Relaxed structures: GeSi7C8

The amount of N in GeSi7C8 was varied, by putting it in place of one C atom (site 2 of 8) in cells of 48 and 16 atoms. In each cell the atoms and the lattice relaxed.

GeSi7C8 (R3m), relaxed in r2SCAN+D3(BJ) (our DFT code):
{"group": "R3m", "cell": {"a": 3.087, "c": 60.623}, "sites": [["C", "3a", 0, 0, 0.093], ["C", "3a", 0, 0, 0.261], ["C", "3a", 0, 0, 0.3437], ["C", "3a", 0, 0, 0.4675], ["C", "3a", 0, 0, 0.553], ["C", "3a", 0, 0, 0.7183], ["C", "3a", 0, 0, 0.8451], ["C", "3a", 0, 0, 0.9689], ["Ge", "3a", 0, 0, 0.5001], ["Si", "3a", 0, 0, 0], ["Si", "3a", 0, 0, 0.1241], ["Si", "3a", 0, 0, 0.292], ["Si", "3a", 0, 0, 0.3748], ["Si", "3a", 0, 0, 0.584], ["Si", "3a", 0, 0, 0.7494], ["Si", "3a", 0, 0, 0.876]]}

GeSi7C8 (R3m), relaxed in LDA (CP2K):
{"group": "R3m", "cell": {"a": 3.069, "c": 60.277}, "sites": [["C", "3a", 0, 0, 0.0311], ["C", "3a", 0, 0, 0.1551], ["C", "3a", 0, 0, 0.2816], ["C", "3a", 0, 0, 0.4471], ["C", "3a", 0, 0, 0.5324], ["C", "3a", 0, 0, 0.6563], ["C", "3a", 0, 0, 0.7391], ["C", "3a", 0, 0, 0.9069], ["Ge", "3a", 0, 0, 0.4999], ["Si", "3a", 0, 0, 0.1241], ["Si", "3a", 0, 0, 0.2505], ["Si", "3a", 0, 0, 0.416], ["Si", "3a", 0, 0, 0.6252], ["Si", "3a", 0, 0, 0.708], ["Si", "3a", 0, 0, 0.8759], ["Si", "3a", 0, 0, 0.9999]]}

N substituting for C (site 2 of 8) in GeSi7C8 (R3m), 4.17% N, spin-polarized, relaxed in r2SCAN (our DFT code):
48
Lattice="-4.6386 -0.0007 -2.6798 -4.6386 0.0007 2.6798 0 20.2476 -1.7811" pbc="T T T"
C -4.639 1.888 -2.682
Si -4.639 7.514 -2.677
C -4.639 9.418 -2.677
Si -4.639 15.226 -2.674
C -4.639 17.101 -2.676
Si -6.185 2.511 -1.789
Si -3.092 2.511 -1.789
C -6.185 4.401 -1.788
C -3.092 4.401 -1.788
Si -6.198 12.736 -1.788
Si -3.079 12.736 -1.788
C -6.179 14.59 -1.779
C -3.098 14.59 -1.779
Si -6.185 20.244 -1.782
Si -3.093 20.244 -1.782
Si -7.731 5.015 -0.894
Si -4.639 5.014 -0.894
Si -1.546 5.015 -0.894
C -7.731 6.915 -0.892
C -4.639 6.912 -0.892
C -1.546 6.915 -0.892
Ge -7.731 10.114 -0.889
Ge -4.639 10.063 -0.89
Ge -1.546 10.114 -0.889
C -7.732 12.093 -0.887
N -4.639 12.13 -0.888
C -1.545 12.093 -0.887
Si -7.731 17.73 -0.888
Si -4.639 17.726 -0.888
Si -1.546 17.73 -0.888
C -7.731 19.613 -0.889
C -4.639 19.611 -0.889
C -1.546 19.613 -0.889
C -6.185 1.889 -0.002
C -3.093 1.889 -0.002
Si -6.185 7.515 0.002
Si -3.093 7.515 0.002
C -6.187 9.42 0.006
C -3.09 9.42 0.006
Si -6.184 15.226 0.004
Si -3.094 15.226 0.004
C -6.187 17.101 0.007
C -3.09 17.101 0.007
Si -4.639 2.512 0.892
C -4.639 4.401 0.892
Si -4.639 12.739 0.913
C -4.639 14.591 0.892
Si -4.639 20.245 0.897

N substituting for C (site 2 of 8) in GeSi7C8 (R3m), 4.17% N, spin-polarized, relaxed in PBE (our DFT code):
48
Lattice="-4.6662 -0.0007 -2.695 -4.6662 0.0007 2.695 0 20.3662 -1.7913" pbc="T T T"
C -4.666 1.899 -2.696
Si -4.666 7.551 -2.694
C -4.666 9.465 -2.696
Si -4.666 15.32 -2.689
C -4.666 17.205 -2.691
Si -6.222 2.525 -1.798
Si -3.111 2.525 -1.798
C -6.222 4.424 -1.797
C -3.111 4.424 -1.797
Si -6.236 12.817 -1.798
Si -3.096 12.817 -1.798
C -6.216 14.681 -1.789
C -3.116 14.681 -1.789
Si -6.221 20.363 -1.792
Si -3.111 20.363 -1.792
Si -7.777 5.041 -0.899
Si -4.666 5.04 -0.899
Si -1.555 5.041 -0.899
C -4.666 6.949 -0.897
C -7.777 6.951 -0.898
C -1.555 6.951 -0.898
Ge -4.666 10.115 -0.897
Ge -7.777 10.172 -0.895
Ge -1.555 10.172 -0.895
C -7.779 12.168 -0.893
N -4.666 12.209 -0.893
C -1.553 12.168 -0.893
Si -7.777 17.837 -0.893
Si -4.666 17.832 -0.893
Si -1.556 17.837 -0.893
C -7.777 19.729 -0.893
C -4.666 19.727 -0.893
C -1.555 19.729 -0.893
C -6.221 1.899 -0.001
C -3.111 1.899 -0.001
Si -6.222 7.553 0.001
Si -3.111 7.553 0.001
C -6.225 9.467 0.005
C -3.108 9.467 0.005
Si -6.221 15.319 0.004
Si -3.112 15.319 0.004
C -6.224 17.205 0.007
C -3.109 17.205 0.007
Si -4.666 2.526 0.897
C -4.666 4.425 0.898
Si -4.666 12.819 0.917
C -4.666 14.683 0.897
Si -4.666 20.364 0.903

N substituting for C (site 2 of 8) in GeSi7C8 (R3m), 4.17% N, spin-polarized, relaxed in r2SCAN+D3(BJ) (our DFT code):
48
Lattice="-4.6233 -0.0007 -2.6713 -4.6233 0.0007 2.6713 0 20.1806 -1.7754" pbc="T T T"
C -4.623 1.882 -2.674
Si -4.623 7.49 -2.668
C -4.623 9.388 -2.667
Si -4.623 15.175 -2.665
C -4.623 17.044 -2.668
Si -6.165 2.503 -1.783
Si -3.082 2.503 -1.783
C -6.165 4.386 -1.783
C -3.082 4.386 -1.783
Si -6.178 12.694 -1.782
Si -3.069 12.694 -1.782
C -6.159 14.542 -1.773
C -3.088 14.542 -1.773
Si -6.164 20.177 -1.777
Si -3.082 20.177 -1.777
Si -7.705 4.998 -0.891
Si -4.623 4.997 -0.891
Si -1.541 4.998 -0.891
C -7.706 6.892 -0.889
C -4.623 6.889 -0.889
C -1.541 6.892 -0.889
Ge -4.623 10.033 -0.886
Ge -7.706 10.081 -0.885
Ge -1.541 10.081 -0.885
C -7.706 12.052 -0.884
N -4.623 12.088 -0.884
C -1.54 12.052 -0.884
Si -7.705 17.672 -0.886
Si -4.623 17.667 -0.886
Si -1.541 17.672 -0.886
C -7.705 19.548 -0.887
C -4.623 19.546 -0.886
C -1.541 19.548 -0.887
C -6.164 1.883 -0.003
C -3.082 1.883 -0.003
Si -6.164 7.491 0.002
Si -3.083 7.491 0.002
C -6.166 9.389 0.007
C -3.081 9.389 0.007
Si -6.163 15.175 0.004
Si -3.083 15.175 0.004
C -6.166 17.045 0.007
C -3.08 17.045 0.007
Si -4.623 2.504 0.888
C -4.623 4.387 0.889
Si -4.623 12.696 0.911
C -4.623 14.543 0.89
Si -4.623 20.178 0.894

N substituting for C (site 2 of 8) in GeSi7C8 (R3m), 12.5% N, relaxed in r2SCAN (our DFT code):
16
Lattice="1.5475 0 2.6803 1.5475 0 -2.6803 -1.5475 20.1677 0.8934" pbc="T T T"
Si 1.547 5.004 -0.893
C 1.547 6.91 -0.893
Ge 1.547 10.065 -0.893
C 0 1.883 0
Si 0 7.498 0
C 0 9.419 0
Si 0 15.137 0
C 0 17.014 0
Si 1.547 2.504 0.893
C 1.547 4.395 0.893
Si 1.547 12.68 0.893
C 1.547 14.51 0.893
Si 1.547 20.157 0.893
N 0 12.067 1.787
Si 0 17.64 1.787
C 0 19.526 1.787

N substituting for C (site 2 of 8) in GeSi7C8 (R3m), 12.5% N, relaxed in PBE (our DFT code):
16
Lattice="1.5563 0 2.6957 1.5563 0 -2.6957 -1.5563 20.3059 0.8986" pbc="T T T"
Si 1.556 5.031 -0.899
C 1.556 6.947 -0.899
Ge 1.556 10.125 -0.899
C 0 1.894 0
Si 0 7.538 0
C 0 9.467 0
Si 0 15.251 0
C 0 17.138 0
Si 1.556 2.518 0.899
C 1.556 4.419 0.899
Si 1.556 12.78 0.899
C 1.556 14.621 0.899
Si 1.556 20.296 0.899
N 0 12.159 1.797
Si 0 17.767 1.797
C 0 19.663 1.797

N substituting for C (site 2 of 8) in GeSi7C8 (R3m), 12.5% N, relaxed in r2SCAN+D3(BJ) (our DFT code):
16
Lattice="1.5425 0 2.6718 1.5425 0 -2.6718 -1.5425 20.0966 0.8906" pbc="T T T"
Si 1.543 4.987 -0.891
C 1.543 6.886 -0.891
Ge 1.543 10.031 -0.891
C 0 1.876 0
Si 0 7.473 0
C 0 9.387 0
Si 0 15.082 0
C 0 16.953 0
Si 1.543 2.495 0.891
C 1.543 4.38 0.891
Si 1.543 12.633 0.891
C 1.543 14.457 0.891
Si 1.543 20.086 0.891
N 0 12.023 1.781
Si 0 17.578 1.781
C 0 19.457 1.781

N substituting for C (site 2 of 8) in GeSi7C8 (R3m), 12.5% N, relaxed in LDA (CP2K):
16
Lattice="1.5321 0 2.6537 1.5321 0 -2.6537 -1.5321 19.9953 0.8846" pbc="T T T"
Si 1.532 4.96 -0.885
C 1.532 6.853 -0.885
Ge 1.532 9.964 -0.885
C 0 1.867 0
Si 0 7.432 0
C 0 9.345 0
Si 0 15.017 0
C 0 16.87 0
Si 1.532 2.481 0.885
C 1.532 4.36 0.885
Si 1.532 12.579 0.885
C 1.532 14.386 0.885
Si 1.532 19.981 0.885
N 0 11.949 1.769
Si 0 17.493 1.769
C 0 19.36 1.769
